Relaxed structures: CrBi2S2Te2

Biaxial strain was applied to a sheet of CrBi2S2Te2 in its plane. Positive strain is tensile. Only the atoms relaxed in the strained cells.

A sheet of CrBi2S2Te2, +1.5% biaxial strain in its plane, spin-polarized, relaxed in PBE (VASP):
7
Lattice="4.187 0 0 -2.0935 3.6261 0 0 0 23.1857" pbc="T T F"
S 0 0 6.613
Bi 0 2.417 7.919
Te 2.094 1.209 10.211
Cr 0 0 11.736
S 0 2.417 12.854
Bi 2.094 1.209 14.764
Te 0 0 16.587

A sheet of CrBi2S2Te2, +3% biaxial strain in its plane, spin-polarized, relaxed in PBE (VASP):
7
Lattice="4.2489 0 0 -2.1245 3.6797 0 0 0 23.1857" pbc="T T F"
S 0 0 6.705
Bi 0 2.453 7.964
Te 2.124 1.227 10.236
Cr 0 0 11.73
S 0 2.453 12.833
Bi 2.124 1.227 14.711
Te 0 0 16.504

A sheet of CrBi2S2Te2, +4.5% biaxial strain in its plane, spin-polarized, relaxed in PBE (VASP):
7
Lattice="4.3108 0 0 -2.1554 3.7333 0 0 0 23.1857" pbc="T T F"
S 0 0 6.799
Bi 0 2.489 8.012
Te 2.155 1.244 10.264
Cr 0 0 11.726
S 0 2.489 12.808
Bi 2.155 1.244 14.656
Te 0 0 16.419
